Relaxed structures: SiGe5N8

Shear strain was applied to SiGe5N8 between [11-20] and [1-100]. The strain is the decrease of the right angle between them, in hundredths of a radian. Indices refer to the conventional cell of the ordered crystal (R-3m). On the cubic axes of the simpler crystal in which Ge and Si aren't told apart, [11-20] is of the type <110> and [1-100] is of the type <211>. Only the atoms relaxed in the strained cells.

SiGe5N8 (R-3m), +2.25% shear strain between [11-20] and [1-100], relaxed in PBEsol (GPAW):
{"group": "P-1", "cell": {"a": 5.723, "b": 5.755, "c": 5.779, "alpha": 60.29, "beta": 60.97, "gamma": 60.4}, "sites": [["Ge", "1a", 0, 0, 0], ["Ge", "1b", 0, 0, 0.5], ["Ge", "1d", 0.5, 0, 0], ["Ge", "2i", 0.3739, 0.3783, 0.3752], ["N", "2i", 0.2225, 0.7479, 0.7661], ["N", "2i", 0.2339, 0.2531, 0.7778], ["N", "2i", 0.2363, 0.2511, 0.2351], ["N", "2i", 0.2409, 0.7773, 0.2428], ["Si", "1c", 0, 0.5, 0]]}

SiGe5N8 (R-3m), +4.5% shear strain between [11-20] and [1-100], relaxed in PBEsol (GPAW):
{"group": "P-1", "cell": {"a": 5.667, "b": 5.736, "c": 5.78, "alpha": 60.61, "beta": 61.95, "gamma": 60.84}, "sites": [["Ge", "1a", 0, 0, 0], ["Ge", "1b", 0, 0, 0.5], ["Ge", "1d", 0.5, 0, 0], ["Ge", "2i", 0.374, 0.3784, 0.3764], ["N", "2i", 0.2226, 0.7479, 0.7672], ["N", "2i", 0.2327, 0.2541, 0.778], ["N", "2i", 0.2375, 0.2501, 0.2351], ["N", "2i", 0.241, 0.7772, 0.2448], ["Si", "1c", 0, 0.5, 0]]}

SiGe5N8 (R-3m), +6.75% shear strain between [11-20] and [1-100], relaxed in PBEsol (GPAW):
{"group": "P-1", "cell": {"a": 5.611, "b": 5.718, "c": 5.782, "alpha": 60.93, "beta": 62.93, "gamma": 61.28}, "sites": [["Ge", "1a", 0, 0, 0], ["Ge", "1b", 0, 0, 0.5], ["Ge", "1d", 0.5, 0, 0], ["Ge", "2i", 0.3742, 0.3785, 0.3775], ["N", "2i", 0.2229, 0.7479, 0.7684], ["N", "2i", 0.2313, 0.255, 0.7784], ["N", "2i", 0.2387, 0.249, 0.235], ["N", "2i", 0.2412, 0.7771, 0.2468], ["Si", "1c", 0, 0.5, 0]]}
